Trigonal MoSn2S2Se4 from first principles

The starting structure is that of SnSe2 (P-3m1), with 1/3 of the Sn replaced by Mo and 1/3 of the Se replaced by S in one ordered arrangement.

Structure relaxed by rev-vdW-DF2 in the program VASP.

Computing times, on virtual CPUs of a shared server
Method | k-points | One run
rev-vdW-DF2 (VASP) | 10×10×2 | 3.5 min on 2 CPUs
rSCAN (VASP) | 10×10×2 | 11 min on 2 CPUs
One run is the wall time to compute the 9-atom cell from scratch, at fixed geometry with those k-points, plus any analysis of its bands, orbitals and charges, which differs between methods.

A machine-learned potential finds that this structure, once disturbed, distorts and gains at least 59 meV per atom. The density of states is a broadened average over interpolated bands, and can be 20% or more from the value at the Fermi level itself. The formation energy's elemental references include the S8 molecule.

The crystal is trigonal (P-3m1). Its primitive cell in JSON:
{"lattice_angstrom": [[3.6509, 0.0, 0.0], [-1.8255, 3.1618, 0.0], [0.0, 0.0, 17.9728]], "species": ["S", "S", "Se", "Se", "Se", "Se", "Mo", "Sn", "Sn"], "fractional": [[0.6667, 0.3333, 0.2375], [0.3333, 0.6667, 0.7625], [0.3333, 0.6667, 0.0852], [0.6667, 0.3333, 0.5859], [0.3333, 0.6667, 0.4141], [0.6667, 0.3333, 0.9148], [0.0, 0.0, 0.0], [0.0, 0.0, 0.3215], [0.0, 0.0, 0.6785]]}

Property | rev-vdW-DF2
Formation energy (eV/atom) | −0.361
Volume per atom (Å³) | 23.05
Density of states at E_F (states/eV per atom) | 0.23

It has no band gap in rev-vdW-DF2, and the states at the Fermi level are mainly Mo d.